Orthorhombic Ba3SnTi2O9 from first principles

This crystal was modelled from Ba3HfTi2O9 (Cm; itself made from BaTiO3 by substitution) by replacing Hf by Sn.

Structure relaxed by PBEsol in the program VASP. Also run on that structure: the hybrid PBE0 (our DFT code). Relaxed separately: the machine-learned potential SevenNet-0+D3(BJ).

Computing times, on virtual CPUs of a shared Intel Xeon (Granite Rapids) server
Method | k-points | One run
PBEsol (VASP) | 5×5×6 | not given
r2SCAN (our DFT code) | 5×5×6 | 2.7 min on 1 CPU
PBE0 (our DFT code) | 3×3×4 | 4.8 min on 2 CPUs
SevenNet-0+D3(BJ) | n/a | under 1 s on 1 CPU
One run is the wall time to compute the 15-atom cell from scratch, at fixed geometry with those k-points, plus any analysis of its bands, orbitals and charges, which differs between methods.

The PBE0 k-mesh misses a band edge, which was reached by a step of 0.11 eV along the PBEsol bands.

data_Ba3SnTi2O9
_symmetry_space_group_name_H-M 'Cmm2'
_symmetry_Int_Tables_number 35
_cell_length_a 5.68
_cell_length_b 17.045
_cell_length_c 4.118
_cell_angle_alpha 90
_cell_angle_beta 90
_cell_angle_gamma 90
loop_
_atom_site_label
_atom_site_fract_x
_atom_site_fract_y
_atom_site_fract_z
O1 0.25 0.25 0.5132
O2 0 0.3312 0.0292
O3 0.2577 0.0864 0.5124
O4 0 0 0.0084
Ti1 0 0.3318 0.4732
Ba1 0 0.1686 0.995
Ba2 0 0.5 0.0004
Sn1 0 0 0.507

At 0 K, PBEsol in our DFT code finds no imaginary vibration at the zone centre.

Property | Method and value
Band gap (eV) | PBEsol gives 2.40, PBE0 gives 4.75
Formation energy (eV/atom) | PBEsol gives −2.920, SevenNet-0+D3(BJ) gives −2.941
Volume per atom (Å³) | PBEsol gives 13.29, SevenNet-0+D3(BJ) gives 13.56
Bulk modulus (GPa) | SevenNet-0+D3(BJ) gives 130
Harmonic-mean electron mass (m_e) | PBEsol gives 1.059
Shear modulus (GPa) | SevenNet-0+D3(BJ) gives 84

In PBEsol the valence edge is mainly O p; the conduction edge is mainly Ti d.